Trigonal Mn2Sb2O5 from first principles

This crystal was built from Cd2Sb2O5 (P-3m1; itself made from Ge2Sb2Te5 by substitution) by replacing Cd by Mn.

VASP relaxed the cell in rev-vdW-DF2, with PBE PAW potentials (O, Mn_pv, Sb), a 520 eV cutoff, Gaussian smearing of 0.1 eV.

Computing times, on virtual CPUs of a shared server
Method | k-points | One run
rev-vdW-DF2 (VASP) | 11×11×3 | 3.2 min on 6 CPUs
One run is the wall time to compute the 9-atom cell from scratch, at fixed geometry with those k-points, plus any analysis of its bands, orbitals and charges, which differs between methods.

A machine-learned potential finds that this structure, once disturbed, distorts and gains at least 154 meV per atom. The density of states is a broadened average over interpolated bands, and can be 20% or more from the value at the Fermi level itself. The orbitals' densities at the program's own Fermi level add up to more than the rev-vdW-DF2 density of states. Two such values in three are over 10% too low, and some by half. rev-vdW-DF2 often misses the gap of magnetic compounds like this one. The formation energy's elemental references include antiferromagnetic fcc Mn. The spins were started parallel, and another order may lie lower.

The crystal is trigonal (P-3m1). Its primitive cell in fractional coordinates:
a, b, c = 3.349, 3.349, 12.651 Å; α, β, γ = 90°, 90°, 120°
O 0 0 0
O 0.6667 0.3333 0.8174
O 0.3333 0.6667 0.1826
O 0.3333 0.6667 0.5989
O 0.6667 0.3333 0.4011
Mn 0.3333 0.6667 0.9037
Mn 0.6667 0.3333 0.0963
Sb 0 0 0.6796
Sb 0 0 0.3204

Property | rev-vdW-DF2
Formation energy (eV/atom) | −1.104
Spin moment per atom (μB) | 1.11
Volume per atom (Å³) | 13.66
Density of states at E_F (states/eV per atom) | 0.12

It has no band gap in rev-vdW-DF2, and the states at the Fermi level are mainly Mn d and O p.